Tetragonal CsKMg2Sb2 from first principles

CsKMg2Sb2 was derived from CsKMg2P2 (P4mm) by replacing P by Sb.

The geometry is from r2SCAN (VASP, 450 eV cutoff) under symmetry constraints. Single-point runs followed with the hybrid HSE06 (VASP).

Computing times, on virtual CPUs of a shared Intel Xeon server
Method | k-points | One run
r2SCAN (VASP) | 6×6×3 | not given
SCAN (GPAW) | 6×6×3 | 7.4 min on 2 CPUs
ωB97X (VASP) | 3×3×2 | not given
HSE06 (VASP) | 3×3×2 | not given
One run is the wall time to compute the 6-atom cell from scratch, at fixed geometry with those k-points, plus any analysis of its bands, orbitals and charges, which differs between methods.

Spin-orbit coupling is left out of the gap, though the crystal holds Sb. A mobility here is the drift mobility that phonons alone allow, with no impurities, defects or alloy disorder; a Hall mobility can be 0.6 to 2 times that. It is from the Boltzmann equation at the r2SCAN geometry, with bands fitted to a separate HSE06 run and spin–orbit coupling added. The phonons and couplings are PBEsol's, as the program for them takes no meta-GGA. The phonons are adjusted to match the speeds of sound and zone-centre vibrations of r2SCAN (VASP), and PBEsol's permittivity is lowered by a rule tuned to measured ones. In tests with r2SCAN the mobility was 0.7 to 1.2 times the highest measured one for the purest crystals (Si, Ge, GaAs and InP). Across 33 crystals this ratio was typically 1.3, as it was with PBEsol, and between 0.8 and 5 in four cases out of five. A change of under about 10% can be numerical.

The crystal is tetragonal, P4mm (No. 99), with a = 4.876 Å, c = 8.861 Å. Its sites are Mg 2c (0, 1/2, 0.633); Sb 1a (0, 0, 0.447), 1b (1/2, 1/2, 0.814); K 1b (1/2, 1/2, 0.311); Cs 1a (0, 0, 0.999).

Method | Band gap (eV) | Formation energy (eV/atom) | Volume per atom (Å³) | Hole mobility at 300 K (mean over directions), in cm²/(V s)
r2SCAN | 1.46 | −0.728 | 35.12 | 49.8
HSE06 | 1.63 | n/a | n/a | n/a

In r2SCAN the gap is indirect; the valence edge is mainly Sb p; the conduction edge is mainly Mg s. ωB97X typically makes a semiconductor's gap 4.2 eV too wide. The hybrid ωB97X in the program VASP disagrees on the band gap, giving 5.44 eV. Local-orbital vdW-DF2 in the program SIESTA disagrees on the band gap, giving 0.75 eV. MN12-L in the program VASP has no result, as it failed a test of convergence.

At 0 K, r2SCAN finds no imaginary vibration at the zone centre.